Relaxed structures: Fe3CoPt5Ni3

The amount of Al in Fe3CoPt5Ni3 was varied, by putting it in place of one Fe atom (next to 2 Co, 4 Ni and 6 Pt) in cells of 48 and 24 atoms. In each cell the atoms and the lattice relaxed.

Al substituting for Fe (next to 2 Co, 4 Ni and 6 Pt) in Fe3CoPt5Ni3 (P2/m), 8.33% Al, spin-polarized, relaxed in PBE:
48
Lattice="3.0824 0 7.9386 -5.3117 7.5995 0.0247 -5.3117 -7.5995 0.0247" pbc="T T T"
Fe -5.308 -3.799 0.03
Fe -5.318 0 0.027
Pt -2.658 0 0.017
Fe -5.308 3.799 0.03
Ni -3.917 -5.668 1.367
Pt -6.572 -1.9 1.382
Ni -3.898 -1.901 1.387
Pt -1.246 -1.896 1.351
Pt -6.572 1.9 1.382
Ni -3.898 1.901 1.387
Pt -1.246 1.896 1.351
Ni -3.917 5.668 1.367
Pt -5.124 -3.795 2.726
Fe -2.548 -3.792 2.709
Al -7.819 0 2.695
Pt -5.101 0 2.733
Fe -2.531 0 2.709
Pt 0.232 0 2.701
Pt -5.124 3.795 2.726
Fe -2.548 3.792 2.709
Co -3.804 -5.656 4.024
Ni -6.405 -1.927 4.023
Co -3.765 -1.901 3.993
Ni -1.113 -1.895 3.982
Ni -6.405 1.927 4.023
Co -3.765 1.901 3.993
Ni -1.113 1.895 3.982
Co -3.804 5.656 4.024
Pt -7.734 0 5.243
Fe -4.996 -3.808 5.277
Pt -2.424 -3.793 5.265
Fe -4.996 0 5.288
Pt -2.424 0 5.26
Fe 0.317 0 5.257
Fe -4.996 3.808 5.277
Pt -2.424 3.793 5.265
Ni -3.639 -5.705 6.603
Pt -6.295 -1.901 6.635
Ni -3.645 -1.897 6.603
Pt -0.981 -1.896 6.619
Pt -6.295 1.901 6.635
Ni -3.645 1.897 6.603
Pt -0.981 1.896 6.619
Ni -3.639 5.705 6.603
Fe 3.072 0 7.92
Pt -4.88 -3.803 7.971
Pt -4.899 0 7.969
Pt -4.88 3.803 7.971

Al substituting for Fe (next to 2 Co, 4 Ni and 6 Pt) in Fe3CoPt5Ni3 (P2/m), 16.7% Al, spin-polarized, relaxed in PBE:
24
Lattice="-5.3084 3.8085 0.0199 -5.3084 -3.8085 0.0199 3.0877 0 7.9333" pbc="T T T"
Fe -5.308 0 0.03
Pt -6.565 -1.915 1.376
Ni -3.913 -1.87 1.364
Pt -6.565 1.915 1.376
Ni -3.913 1.87 1.364
Al -7.814 0 2.683
Pt -5.118 0 2.727
Fe -2.54 0 2.711
Pt 0.238 0 2.688
Co -3.794 -1.863 4.016
Ni -1.09 -1.867 3.991
Co -3.794 1.863 4.016
Ni -1.09 1.867 3.991
Pt -7.723 0 5.231
Fe 0.321 0 5.246
Fe -4.978 0 5.277
Pt -2.415 0 5.268
Ni -3.632 -1.912 6.594
Pt -0.976 -1.906 6.607
Ni -3.632 1.912 6.594
Pt -0.976 1.906 6.607
Pt 0.436 0 7.935
Fe 3.078 0 7.915
Pt -4.884 0 7.96
